Relaxed structures: SnSSe

Sheets with different numbers of layers were taken from layered SnSSe, stacked as in the bulk. Each sheet stands free in vacuum, and its atoms and in-plane lattice relaxed.

SnSSe (Cm), relaxed in PBE+D3(BJ) (GPAW):
{"group": "Cm", "cell": {"a": 13.507, "b": 3.752, "c": 8.755, "beta": 103.54}, "sites": [["S", "2a", 0.1411, 0, 0.5254], ["S", "2a", 0.1953, 0, 0.1409], ["S", "2a", 0.3596, 0.5, 0.47], ["Se", "2a", 0.0354, 0.5, 0.7948], ["Se", "2a", 0.2987, 0.5, 0.8673], ["Se", "2a", 0.4672, 0, 0.2043], ["Sn", "2a", 0.0023, 0, 0.0007], ["Sn", "2a", 0.1687, 0.5, 0.3339], ["Sn", "2a", 0.3318, 0, 0.6628]]}

A sheet of SnSSe (Cm), 1 layer, relaxed in PBE+D3(BJ) (GPAW):
9
Lattice="9.8795 0.0006 0 -0.7086 3.6735 0 0 0 16.2341" pbc="T T F"
Se 8.473 1.634 6.499
S 4.91 2.852 6.641
S 2.133 0.411 6.667
Sn 0.019 0.004 8.127
Sn 6.313 1.218 8.105
Sn 2.839 2.453 8.121
S 4.24 0.818 9.577
Se 7.028 3.261 9.726
Se 0.729 2.046 9.753

A sheet of SnSSe (Cm), 2 layers, relaxed in PBE+D3(BJ) (GPAW):
18
Lattice="9.8903 0.0004 0 -0.7094 3.6779 0 0 0 22.1525" pbc="T T F"
Se 8.476 1.635 6.486
S 4.916 2.856 6.644
S 2.142 0.413 6.652
Sn 0.025 0.005 8.105
Sn 6.322 1.22 8.105
Sn 2.838 2.455 8.111
S 4.238 0.817 9.569
Se 0.727 2.048 9.733
Se 7.048 3.267 9.714
Se 4.912 2.855 12.432
S 2.078 0.401 12.579
S 8.472 1.634 12.591
Sn 6.348 1.224 14.049
Sn 2.766 2.441 14.049
Sn 9.178 3.678 14.043
S 0.683 2.039 15.503
Se 4.193 0.809 15.665
Se 7.065 3.27 15.669
